Computed properties of Mn5Fe (P-6m2)

This crystal was derived from Fe (P6/mmm) by replacing 83.3% of the Fe by Mn in an ordered pattern.

We optimised the atoms and lattice with plane-wave PBEsol in VASP, keeping the symmetry. For comparison we relaxed it with the hybrid HSE06 (our DFT code) and the machine-learned potential PET-OMat-S.

Computing times, on virtual CPUs of a shared AMD EPYC server
Method | k-points | One run
PBEsol (VASP) | 12×12×8 | not given
r2SCAN (GPAW) | 12×12×8 | 1.9 min on 8 CPUs
MGGAC (VASP) | 12×12×8 | not given
HSE06 (our DFT code) | 10×10×7 | not given
RPA@PBEsol (VASP) | n/a | not given
PET-OMat-S | n/a | under 1 s on 1 CPU
One run is the wall time to compute the 6-atom cell from scratch, at fixed geometry with those k-points, plus any analysis of its bands, orbitals and charges, which differs between methods. The RPA's time for a cell covers about twenty starts of its program, on the primitive cell and several k-meshes, which count as one run.

The properties listed below are for a state with no moment on Fe or Mn. The formation energy's elemental references include antiferromagnetic fcc Mn. HSE06 tends to make a metal's bands too wide and its moments too large, so a GGA is often nearer to measurement. The density of states is a broadened average over interpolated bands, and can be 20% or more from the value at the Fermi level itself.

data_Mn5Fe
_symmetry_space_group_name_H-M 'P-6m2'
_symmetry_Int_Tables_number 187
_cell_length_a 3.84
_cell_length_b 3.84
_cell_length_c 4.842
_cell_angle_alpha 90
_cell_angle_beta 90
_cell_angle_gamma 120
loop_
_atom_site_label
_atom_site_fract_x
_atom_site_fract_y
_atom_site_fract_z
Mn1 0 0 0.2462
Mn2 0.3333 0.6667 0
Mn3 0.3333 0.6667 0.5
Fe1 0.6667 0.3333 0
Mn4 0.6667 0.3333 0.5

Formation energy (eV/atom): PBEsol gives 0.015, PET-OMat-S gives 0.044
Volume per atom (Å³): PBEsol gives 10.31, HSE06 gives 10.09, PET-OMat-S gives 10.83
Bulk modulus (GPa): HSE06 gives 332, PET-OMat-S gives 148
Density of states within 0.4 eV of E_F (states/eV per atom): PBEsol gives 1.10, HSE06 gives 0.68
Shear modulus (GPa): HSE06 gives 125, PET-OMat-S gives 110

It has no band gap in PBEsol, and the states at the Fermi level are mainly Mn d. It has none in HSE06 either. The force field MEAM disagrees on the shear modulus, giving 23 GPa.

At 0 K, HSE06 finds no imaginary vibration at the zone centre. Its PBEsol energy of mixing from Fe and Mn in the P6/mmm structure is −21 meV/atom. The RPA's numerical error is about 5 meV per atom in a crystal with a clear gap and 15 in one without (40 in a magnetic metal), or at times three times that, so it doesn't resolve smaller differences. Its formation energies count from magnetic elements whose own energies can be 0.1 to 0.2 eV per atom off. In RPA@PBEsol (VASP), at the PBEsol geometry and so with some strain energy, this crystal's formation energy from the elements is 0.150 eV/atom, and its energy of mixing from Fe and Mn in the P6/mmm structure is −4.3 meV/atom.